Relaxed structures: Ti3Pd2

Films of Ti3Pd2 with (110) faces were cut to different thicknesses. Each has the bulk's composition, and bare surfaces. Indices refer to the conventional cell of the ordered crystal (P4/mmm). On the cubic axes of the simpler crystal in which Ti and Pd aren't told apart, (110) is of the type {100}. The in-plane lattice was held at the bulk's, and all atoms relaxed.

The (110) surface of Ti3Pd2 (P4/mmm), 4.0 Å film, spin-polarized, relaxed in r2SCAN:
20
Lattice="19.1884 0 0 0 4.0586 0 0 0 14.9994" pbc="T T F"
Ti 0 2.029 6.5
Ti 3.725 2.029 6.523
Ti 7.464 2.029 6.549
Ti 11.725 2.029 6.549
Ti 15.464 2.029 6.523
Pd 1.855 0 6.584
Pd 5.611 0 6.584
Ti 9.594 0 6.649
Pd 13.578 0 6.584
Pd 17.333 0 6.584
Pd 1.855 2.029 8.416
Pd 5.611 2.029 8.415
Ti 9.594 2.029 8.35
Pd 13.578 2.029 8.415
Pd 17.333 2.029 8.416
Ti 0 0 8.499
Ti 3.725 0 8.476
Ti 7.464 0 8.45
Ti 11.725 0 8.45
Ti 15.464 0 8.476

The (110) surface of Ti3Pd2 (P4/mmm), 4.0 Å film, spin-polarized, relaxed in PBEsol:
20
Lattice="19.171 0 0 0 3.9947 0 0 0 14.9994" pbc="T T F"
Ti 0 1.997 6.469
Ti 7.526 1.997 6.517
Ti 11.645 1.997 6.517
Pd 1.773 0 6.615
Pd 5.723 0 6.609
Pd 13.448 0 6.609
Pd 17.398 0 6.615
Ti 3.764 1.997 6.579
Ti 15.407 1.997 6.579
Ti 9.585 0 6.659
Ti 9.585 1.997 8.34
Ti 3.764 0 8.42
Ti 15.407 0 8.42
Pd 1.773 1.997 8.384
Pd 5.723 1.997 8.39
Pd 13.448 1.997 8.39
Pd 17.398 1.997 8.384
Ti 0 0 8.53
Ti 7.526 0 8.483
Ti 11.645 0 8.483

The (110) surface of Ti3Pd2 (P4/mmm), 6.0 Å film, spin-polarized, relaxed in r2SCAN:
30
Lattice="19.1884 0 0 0 4.0586 0 0 0 16.9988" pbc="T T F"
Ti 0 2.029 6.435
Ti 3.746 2.029 6.449
Ti 15.443 2.029 6.449
Ti 7.486 2.029 6.458
Ti 11.702 2.029 6.458
Pd 1.862 0 6.594
Pd 5.599 0 6.575
Ti 9.594 0 6.637
Pd 13.589 0 6.575
Pd 17.327 0 6.594
Ti 0 0 8.499
Ti 3.763 0 8.499
Ti 7.517 0 8.499
Ti 11.671 0 8.499
Ti 15.425 0 8.499
Pd 1.87 2.029 8.499
Pd 5.665 2.029 8.499
Ti 9.594 2.029 8.499
Pd 13.524 2.029 8.499
Pd 17.318 2.029 8.499
Pd 1.862 0 10.405
Pd 5.599 0 10.424
Ti 9.594 0 10.361
Pd 13.589 0 10.424
Pd 17.327 0 10.405
Ti 7.486 2.029 10.541
Ti 11.702 2.029 10.541
Ti 0 2.029 10.564
Ti 3.746 2.029 10.55
Ti 15.443 2.029 10.55

The (110) surface of Ti3Pd2 (P4/mmm), 6.0 Å film, spin-polarized, relaxed in PBEsol:
30
Lattice="19.171 0 0 0 3.9947 0 0 0 16.9988" pbc="T T F"
Ti 0 1.997 6.485
Ti 7.433 1.997 6.504
Ti 11.738 1.997 6.504
Pd 1.855 0 6.598
Pd 5.668 0 6.576
Ti 9.585 0 6.641
Pd 13.503 0 6.576
Pd 17.316 0 6.598
Ti 3.749 1.997 6.591
Ti 15.422 1.997 6.591
Ti 0 0 8.499
Ti 3.765 0 8.499
Ti 7.578 0 8.499
Ti 11.593 0 8.499
Ti 15.406 0 8.499
Pd 1.858 1.997 8.499
Pd 5.744 1.997 8.499
Ti 9.585 1.997 8.499
Pd 13.427 1.997 8.499
Pd 17.313 1.997 8.499
Pd 1.855 0 10.401
Pd 5.668 0 10.423
Ti 9.585 0 10.358
Pd 13.503 0 10.423
Pd 17.316 0 10.401
Ti 3.749 1.997 10.407
Ti 15.422 1.997 10.407
Ti 0 1.997 10.514
Ti 7.433 1.997 10.495
Ti 11.738 1.997 10.495

The (110) surface of Ti3Pd2 (P4/mmm), 8.0 Å film, spin-polarized, relaxed in r2SCAN (doubtful):
40
Lattice="19.1884 0 0 0 4.0586 0 0 0 18.9983" pbc="T T F"
Ti 0 2.029 6.4
Ti 7.398 2.029 6.411
Ti 11.79 2.029 6.411
Ti 9.594 0 6.457
Ti 3.82 2.029 6.522
Ti 15.369 2.029 6.522
Pd 1.937 0 6.594
Pd 5.683 0 6.574
Pd 13.506 0 6.574
Pd 17.251 0 6.594
Ti 0 0 8.405
Ti 7.665 0 8.43
Ti 11.523 0 8.43
Ti 9.594 2.029 8.36
Ti 3.79 0 8.512
Ti 15.398 0 8.512
Pd 1.854 2.029 8.506
Pd 5.775 2.029 8.509
Pd 13.413 2.029 8.509
Pd 17.334 2.029 8.506
Pd 1.854 0 10.493
Pd 5.775 0 10.489
Pd 13.413 0 10.489
Pd 17.334 0 10.493
Ti 3.79 2.029 10.486
Ti 15.398 2.029 10.486
Ti 9.594 0 10.638
Ti 0 2.029 10.593
Ti 7.665 2.029 10.568
Ti 11.523 2.029 10.568
Pd 1.937 2.029 12.404
Pd 5.683 2.029 12.425
Pd 13.506 2.029 12.425
Pd 17.251 2.029 12.404
Ti 3.82 0 12.477
Ti 15.369 0 12.477
Ti 9.594 2.029 12.542
Ti 0 0 12.599
Ti 7.398 0 12.587
Ti 11.79 0 12.587

The (110) surface of Ti3Pd2 (P4/mmm), 8.0 Å film, spin-polarized, relaxed in PBEsol:
40
Lattice="19.171 0 0 0 3.9947 0 0 0 18.9983" pbc="T T F"
Ti 9.585 0 6.486
Ti 0 1.997 6.484
Ti 3.783 1.997 6.547
Ti 7.367 1.997 6.46
Ti 11.804 1.997 6.46
Ti 15.388 1.997 6.547
Pd 1.892 0 6.637
Pd 5.621 0 6.608
Pd 13.55 0 6.608
Pd 17.279 0 6.637
Ti 9.585 1.997 8.346
Ti 7.671 0 8.434
Ti 11.5 0 8.434
Ti 0 0 8.505
Pd 1.878 1.997 8.499
Pd 5.761 1.997 8.513
Pd 13.41 1.997 8.513
Pd 17.293 1.997 8.499
Ti 3.785 0 8.553
Ti 15.386 0 8.553
Ti 3.785 1.997 10.446
Ti 15.386 1.997 10.446
Pd 1.878 0 10.499
Pd 5.761 0 10.485
Pd 13.41 0 10.485
Pd 17.293 0 10.499
Ti 0 1.997 10.494
Ti 7.671 1.997 10.564
Ti 11.5 1.997 10.564
Ti 9.585 0 10.652
Pd 1.892 1.997 12.361
Pd 5.621 1.997 12.39
Pd 13.55 1.997 12.39
Pd 17.279 1.997 12.361
Ti 0 0 12.514
Ti 3.783 0 12.451
Ti 7.367 0 12.539
Ti 11.804 0 12.539
Ti 15.388 0 12.451
Ti 9.585 1.997 12.512
